Hexagonal SbInSe2 from first principles

This crystal was modelled from NbInSe2 (P-6m2) by replacing Nb by Sb.

How was it computed?
VASP relaxed the cell in PBEsol, with PBE PAW potentials (Se, In_d, Sb), a 450 eV cutoff, Gaussian smearing of 0.1 eV. A copy was also relaxed with the machine-learned potential PET-MAD-S 1.6, SCAN (VASP) and PBE (GPAW).

Computing times, on virtual CPUs of a shared server
Method | k-points | One run
PBEsol (VASP) | 13×13×4 | not given
PBE (GPAW) | 13×13×4 | 2.1 min on 2 CPUs
SCAN (VASP) | 13×13×4 | not given
PET-MAD-S 1.6 | n/a | under 1 s on 1 CPU
One run is the wall time to compute the 4-atom cell from scratch, at fixed geometry with those k-points, plus any analysis of its bands, orbitals and charges, which differs between methods.

A machine-learned potential finds that this structure, once disturbed, distorts and gains at least 234 meV per atom. The density of states is a broadened average over interpolated bands, and can be 20% or more from the value at the Fermi level itself. The Fermi velocity is from interpolated bands, which at times puts it 10 to 20% too low.

Where are the atoms?
{"space_group": "P-6m2 (No. 187)", "abc_angstrom": [3.763, 3.763, 9.251], "angles": [90, 90, 120], "sites": [["Se", "2i", 0.6667, 0.3333, 0.3017], ["Sb", "1b", 0, 0, 0.5], ["In", "1e", 0.6667, 0.3333, 0]]}

What is known of its stability?
At 0 K, PBEsol finds it unstable, with imaginary vibration at the zone centre (down to 43i cm⁻¹).

What does the calculation predict?
Property | PBEsol | PET-MAD-S 1.6 | SCAN | PBE
Formation energy (eV/atom) | −0.015 | −0.025 | −0.012 | −0.037
Volume per atom (Å³) | 28.36 | 29.75 | 30.02 | 31.15
Density of states at E_F (states/eV per atom) | 0.35 | n/a | 0.33 | 0.34
Highest phonon at Γ (cm⁻¹) | 216 | 205 | n/a | n/a
Mean Fermi velocity (10⁵ m/s) | 5.3 | n/a | 4.4 | 3.8

It has no band gap in PBEsol. With 18×18×6 k-points in place of 13×13×4, PBEsol gives a density of states at E_F of 0.38 states/eV per atom.